Relaxed structures: Fe2Co5Pd3

In Fe2Co5Pd3, every Pd atom was replaced by Ni, Cu or Pt. Each began in the structure of Fe2Co5Pd3, and the atoms and the lattice relaxed within its symmetry.

Fe2Co5Cu3 (P3m1), held on the lattice of Fe2Co5Pd3, spin-polarized, relaxed in PBEsol (VASP):
{"group": "P3m1", "cell": {"a": 2.587, "c": 20.711}, "sites": [["Co", "1a", 0, 0, 0.3472], ["Co", "1a", 0, 0, 0.5506], ["Co", "1c", "2/3", "1/3", 0.0558], ["Co", "1c", "2/3", "1/3", 0.2527], ["Co", "1c", "2/3", "1/3", 0.6434], ["Cu", "1a", 0, 0, 0.7461], ["Cu", "1a", 0, 0, 0.9536], ["Cu", "1c", "2/3", "1/3", 0.8499], ["Fe", "1a", 0, 0, 0.1523], ["Fe", "1c", "2/3", "1/3", 0.4485]]}
